Relaxed structures: Hf3Zr2CN4

One point defect at a time was put into Hf3Zr2CN4: N vacancy (site 2 of 4); C-on-N antisite (site 2 of 4); Hf vacancy (site 3 of 3). The perfect cell has 30 atoms. Its lattice was held, and the atoms relaxed.

Hf3Zr2CN4 (R3m), relaxed in r2SCAN:
{"group": "R3m", "cell": {"a": 3.236, "c": 39.601}, "sites": [["C", "3a", 0, 0, 0.4997], ["Hf", "3a", 0, 0, 0.1992], ["Hf", "3a", 0, 0, 0.3997], ["Hf", "3a", 0, 0, 0.8005], ["N", "3a", 0, 0, 0.0988], ["N", "3a", 0, 0, 0.2998], ["N", "3a", 0, 0, 0.7018], ["N", "3a", 0, 0, 0.8999], ["Zr", "3a", 0, 0, 0], ["Zr", "3a", 0, 0, 0.6005]]}

Hf3Zr2CN4 (R3m), relaxed in r2SCAN+D3(BJ)-ATM:
{"group": "R3m", "cell": {"a": 3.23, "c": 39.517}, "sites": [["C", "3a", 0, 0, 0.5003], ["Hf", "3a", 0, 0, 0.1996], ["Hf", "3a", 0, 0, 0.6003], ["Hf", "3a", 0, 0, 0.8007], ["N", "3a", 0, 0, 0.1001], ["N", "3a", 0, 0, 0.2982], ["N", "3a", 0, 0, 0.7002], ["N", "3a", 0, 0, 0.9012], ["Zr", "3a", 0, 0, 0.3995], ["Zr", "3a", 0, 0, 0.9999]]}

A neutral N vacancy (site 2 of 4) in Hf3Zr2CN4 (R3m), 30-atom cell, relaxed in r2SCAN:
29
Lattice="-4.854 2.8025 0 4.854 2.8025 0 -1.618 -0.9342 -13.2004" pbc="T T T"
Zr 3.235 1.868 -13.184
N -0.002 -0.001 -11.888
N -1.618 2.808 -11.888
N 1.623 2.8 -11.888
Zr 1.566 0.904 -10.579
Zr -1.618 0.998 -10.584
Zr 0.055 3.705 -10.584
N -3.238 1.869 -9.224
N 0 1.866 -9.224
Hf 0.068 0.039 -7.884
Hf -1.619 2.721 -7.883
Hf 1.547 2.843 -7.883
C -1.618 0.934 -6.589
C 1.617 0.933 -6.589
C 0 3.736 -6.589
Hf -3.237 1.868 -5.283
Hf -0.001 1.867 -5.283
Hf 3.236 1.868 -5.335
N -0.006 -0.003 -3.908
N -1.618 2.808 -3.913
N 1.623 2.799 -3.913
Hf -1.62 0.929 -2.632
Hf 1.625 0.938 -2.632
Hf -0.005 3.738 -2.632
N -3.245 1.873 -1.389
N 0 1.858 -1.389
N 3.245 1.874 -1.384
Zr -1.617 2.805 -0.006
Zr 1.621 2.803 -0.006

A neutral N vacancy (site 2 of 4) in Hf3Zr2CN4 (R3m), 30-atom cell, relaxed in PBEsol:
29
Lattice="-4.8245 2.7854 0 4.8245 2.7854 0 -1.6082 -0.9285 -13.1044" pbc="T T T"
Zr 3.216 1.857 -13.086
N -0.004 -0.002 -11.797
N -1.608 2.793 -11.798
N 1.615 2.782 -11.798
Zr 1.548 0.893 -10.511
Zr -1.608 1.001 -10.515
Zr 0.063 3.678 -10.515
N -3.218 1.857 -9.161
N 0 1.856 -9.161
Hf 0.069 0.04 -7.829
Hf -1.609 2.703 -7.828
Hf 1.537 2.826 -7.828
C -1.608 0.928 -6.547
C 1.608 0.928 -6.547
C -0.001 3.714 -6.547
Hf 3.217 1.857 -5.285
Hf -3.218 1.857 -5.234
Hf -0.001 1.856 -5.234
N -0.006 -0.003 -3.886
N -1.608 2.791 -3.89
N 1.613 2.783 -3.89
Hf -1.609 0.924 -2.613
Hf 1.613 0.931 -2.613
Hf -0.004 3.716 -2.613
N 0 1.847 -1.366
N -3.225 1.862 -1.366
N 3.226 1.862 -1.361
Zr -1.607 2.787 -0.011
Zr 1.61 2.785 -0.011

A neutral N vacancy (site 2 of 4) in Hf3Zr2CN4 (R3m), 30-atom cell, relaxed in r2SCAN+D3(BJ)-ATM:
29
Lattice="-4.8448 2.7972 0 4.8448 2.7972 0 -1.6149 -0.9324 -13.1722" pbc="T T T"
Zr 3.229 1.864 -13.156
N -0.001 -0.001 -11.863
N -1.615 2.802 -11.862
N 1.619 2.795 -11.862
Zr 1.565 0.903 -10.556
Zr -1.614 0.993 -10.561
Zr 0.053 3.7 -10.561
N -3.231 1.866 -9.205
N 0 1.863 -9.205
Hf 0.067 0.038 -7.869
Hf -1.616 2.717 -7.868
Hf 1.545 2.836 -7.868
C -1.615 0.932 -6.575
C 1.613 0.932 -6.575
C 0 3.729 -6.575
Hf -3.231 1.865 -5.272
Hf -0.001 1.864 -5.272
Hf 3.23 1.865 -5.322
N -0.006 -0.003 -3.901
N -1.615 2.803 -3.905
N 1.62 2.794 -3.905
Hf -1.617 0.928 -2.626
Hf 1.621 0.936 -2.626
Hf -0.005 3.73 -2.626
N -3.238 1.87 -1.385
N 0 1.855 -1.385
N 3.239 1.87 -1.38
Zr -1.614 2.799 -0.006
Zr 1.617 2.797 -0.006

A neutral C-on-N antisite (site 2 of 4) in Hf3Zr2CN4 (R3m), 30-atom cell, relaxed in r2SCAN:
30
Lattice="-4.854 2.8025 0 4.854 2.8025 0 -1.618 -0.9342 -13.2004" pbc="T T T"
N -0.004 -0.003 -11.888
N -1.619 2.807 -11.888
N 1.622 2.799 -11.888
Zr -1.618 0.917 -10.571
Zr 1.634 0.943 -10.571
Zr -0.015 3.745 -10.571
N -3.236 1.869 -9.241
N 0 1.868 -9.241
C 3.236 1.869 -9.239
Hf -0.008 -0.005 -7.9
Hf -1.617 2.812 -7.899
Hf 1.627 2.798 -7.899
C -1.618 0.933 -6.568
C 1.619 0.935 -6.568
C -0.001 3.738 -6.568
Hf -3.236 1.868 -5.297
Hf 0 1.869 -5.297
Hf 3.237 1.869 -5.289
N -0.002 -0.001 -3.913
N -1.618 2.804 -3.913
N 1.619 2.801 -3.913
Hf -1.617 0.934 -2.62
Hf 1.615 0.933 -2.62
Hf 0 3.737 -2.62
N -3.233 1.867 -1.39
N 0.001 1.872 -1.39
N 3.232 1.866 -1.391
Zr 0 0 -0.026
Zr -1.618 2.802 -0.012
Zr 1.618 2.803 -0.012

A neutral C-on-N antisite (site 2 of 4) in Hf3Zr2CN4 (R3m), 30-atom cell, relaxed in PBEsol:
30
Lattice="-4.8245 2.7854 0 4.8245 2.7854 0 -1.6082 -0.9285 -13.1044" pbc="T T T"
N -0.005 -0.003 -11.806
N -1.609 2.791 -11.806
N 1.613 2.782 -11.806
Zr -1.608 0.917 -10.498
Zr 1.619 0.935 -10.497
Zr -0.01 3.72 -10.498
N -3.216 1.857 -9.175
N 0 1.857 -9.175
C 3.217 1.857 -9.174
Hf -0.005 -0.003 -7.847
Hf -1.607 2.791 -7.847
Hf 1.614 2.783 -7.847
C -1.608 0.927 -6.524
C 1.609 0.929 -6.524
C -0.001 3.715 -6.524
Hf -3.216 1.857 -5.25
Hf 0 1.857 -5.25
Hf 3.217 1.857 -5.243
N -0.001 -0.001 -3.889
N -1.608 2.787 -3.89
N 1.61 2.785 -3.89
Hf -1.608 0.929 -2.602
Hf 1.606 0.927 -2.602
Hf 0 3.714 -2.602
N -3.214 1.856 -1.366
N 0.001 1.86 -1.366
N 3.213 1.855 -1.366
Zr 0 0 -0.023
Zr -1.608 2.785 -0.012
Zr 1.608 2.786 -0.012

A neutral C-on-N antisite (site 2 of 4) in Hf3Zr2CN4 (R3m), 30-atom cell, relaxed in r2SCAN+D3(BJ)-ATM:
30
Lattice="-4.8448 2.7972 0 4.8448 2.7972 0 -1.6149 -0.9324 -13.1722" pbc="T T T"
N -0.004 -0.002 -11.863
N -1.616 2.802 -11.863
N 1.619 2.794 -11.863
Zr -1.615 0.916 -10.549
Zr 1.63 0.941 -10.549
Zr -0.014 3.738 -10.549
N -3.23 1.865 -9.222
N 0 1.865 -9.222
C 3.23 1.865 -9.22
Hf -0.008 -0.005 -7.884
Hf -1.614 2.806 -7.883
Hf 1.623 2.793 -7.883
C -1.615 0.931 -6.554
C 1.616 0.933 -6.554
C -0.001 3.73 -6.554
Hf -3.23 1.865 -5.285
Hf 0 1.865 -5.285
Hf 3.23 1.865 -5.277
N -0.001 -0.001 -3.905
N -1.615 2.799 -3.905
N 1.616 2.796 -3.905
Hf -1.614 0.933 -2.614
Hf 1.612 0.931 -2.614
Hf 0 3.73 -2.614
N -3.226 1.864 -1.386
N 0.001 1.868 -1.386
N 3.226 1.863 -1.387
Zr 0 0 -0.026
Zr -1.615 2.797 -0.013
Zr 1.614 2.798 -0.013

A neutral Hf vacancy (site 3 of 3) in Hf3Zr2CN4 (R3m), 30-atom cell, relaxed in r2SCAN:
29
Lattice="-4.854 2.8025 0 4.854 2.8025 0 -1.618 -0.9342 -13.2004" pbc="T T T"
N -0.002 0 -11.906
N -1.619 2.801 -11.906
N 1.619 2.803 -11.894
Zr -1.653 0.914 -10.599
Zr 1.618 0.975 -10.598
Zr 0.035 3.716 -10.598
N -3.233 1.864 -9.236
N -0.001 1.868 -9.236
N 3.234 1.874 -9.236
Hf -4.849 2.799 -7.893
Hf -1.618 2.808 -7.893
Hf 1.612 2.799 -7.862
C -1.62 0.933 -6.585
C 1.619 0.936 -6.58
C 0.002 3.737 -6.58
Hf -3.205 1.854 -5.252
Hf -0.03 1.851 -5.252
Hf 3.239 1.903 -5.252
N -4.745 2.739 -3.958
N 1.507 2.739 -3.953
N -1.618 2.929 -3.958
Hf 1.618 0.936 -2.643
Hf 0.001 3.736 -2.643
N -3.338 1.926 -1.316
N 0.1 1.926 -1.316
N -1.618 4.554 -1.316
Zr -0.067 0.038 -0.041
Zr -1.619 2.726 -0.041
Zr 1.684 2.84 -0.04

A neutral Hf vacancy (site 3 of 3) in Hf3Zr2CN4 (R3m), 30-atom cell, relaxed in PBEsol:
29
Lattice="-4.8245 2.7854 0 4.8245 2.7854 0 -1.6082 -0.9285 -13.1044" pbc="T T T"
N -0.002 0.001 -11.821
N -1.609 2.784 -11.821
N 1.609 2.786 -11.805
Zr -1.635 0.913 -10.52
Zr 1.608 0.96 -10.519
Zr 0.027 3.698 -10.519
N -3.212 1.853 -9.173
N -0.001 1.856 -9.173
N 3.215 1.862 -9.173
Hf -4.82 2.782 -7.841
Hf -1.609 2.791 -7.841
Hf 1.602 2.782 -7.816
C -1.61 0.928 -6.54
C 1.609 0.93 -6.532
C 0.001 3.714 -6.532
Hf -3.185 1.841 -5.209
Hf -0.03 1.84 -5.21
Hf 3.219 1.892 -5.209
N -4.731 2.731 -3.927
N 1.513 2.73 -3.923
N -1.608 2.894 -3.927
Hf 1.608 0.93 -2.623
Hf 0.001 3.713 -2.623
N -3.303 1.907 -1.304
N 0.086 1.907 -1.305
N -1.609 4.542 -1.304
Zr -0.06 0.034 -0.039
Zr -1.609 2.716 -0.039
Zr 1.667 2.82 -0.038

A neutral Hf vacancy (site 3 of 3) in Hf3Zr2CN4 (R3m), 30-atom cell, relaxed in r2SCAN+D3(BJ)-ATM:
29
Lattice="-4.8448 2.7972 0 4.8448 2.7972 0 -1.6149 -0.9324 -13.1722" pbc="T T T"
N -0.002 0 -11.881
N -1.616 2.795 -11.881
N 1.616 2.798 -11.868
Zr -1.649 0.913 -10.577
Zr 1.615 0.971 -10.575
Zr 0.034 3.71 -10.575
N -3.226 1.861 -9.217
N -0.001 1.864 -9.216
N 3.228 1.87 -9.217
Hf -4.84 2.794 -7.877
Hf -1.615 2.803 -7.877
Hf 1.609 2.794 -7.847
C -1.617 0.931 -6.571
C 1.616 0.934 -6.565
C 0.002 3.729 -6.565
Hf -0.03 1.847 -5.239
Hf -3.198 1.85 -5.239
Hf 3.233 1.9 -5.239
N -4.739 2.736 -3.948
N 1.508 2.735 -3.944
N -1.615 2.92 -3.948
Hf 1.615 0.934 -2.637
Hf 0.001 3.729 -2.637
N -3.329 1.921 -1.314
N 0.098 1.921 -1.315
N -1.615 4.548 -1.314
Zr -0.066 0.037 -0.041
Zr -1.616 2.721 -0.041
Zr 1.68 2.835 -0.04
